Relaxed structures: HfWC2

In HfWC2, every W atom was replaced by Nb or Mo. Each began in the structure of HfWC2, and the atoms and the lattice relaxed within its symmetry.

HfWC2 (R-3m), unstable to distortion according to a learned potential, relaxed in r2SCAN (VASP):
{"group": "R-3m", "cell": {"a": 3.165, "c": 15.553}, "sites": [["C", "6c", 0, 0, 0.246], ["Hf", "3a", 0, 0, 0], ["W", "3b", 0, 0, 0.5]]}

HfWC2 (R-3m), unstable to distortion according to a learned potential, relaxed in PBEsol (VASP):
{"group": "R-3m", "cell": {"a": 3.148, "c": 15.471}, "sites": [["C", "6c", 0, 0, 0.2458], ["Hf", "3a", 0, 0, 0], ["W", "3b", 0, 0, 0.5]]}

HfNbC2 (R-3m), relaxed in r2SCAN (VASP):
{"group": "R-3m", "cell": {"a": 3.215, "c": 15.802}, "sites": [["C", "6c", 0, 0, 0.2478], ["Hf", "3a", 0, 0, 0], ["Nb", "3b", 0, 0, 0.5]]}

HfMoC2 (R-3m), unstable to distortion according to a learned potential, relaxed in r2SCAN (VASP):
{"group": "R-3m", "cell": {"a": 3.165, "c": 15.582}, "sites": [["C", "6c", 0, 0, 0.2468], ["Hf", "3a", 0, 0, 0], ["Mo", "3b", 0, 0, 0.5]]}

HfNbC2 (R-3m), held on the lattice of HfWC2, relaxed in r2SCAN (VASP):
{"group": "R-3m", "cell": {"a": 3.166, "c": 15.552}, "sites": [["C", "6c", 0, 0, 0.2478], ["Hf", "3a", 0, 0, 0], ["Nb", "3b", 0, 0, 0.5]]}

HfNbC2 (R-3m), held on the lattice of HfWC2, relaxed in PBEsol (VASP):
{"group": "R-3m", "cell": {"a": 3.148, "c": 15.471}, "sites": [["C", "6c", 0, 0, 0.2476], ["Hf", "3a", 0, 0, 0], ["Nb", "3b", 0, 0, 0.5]]}
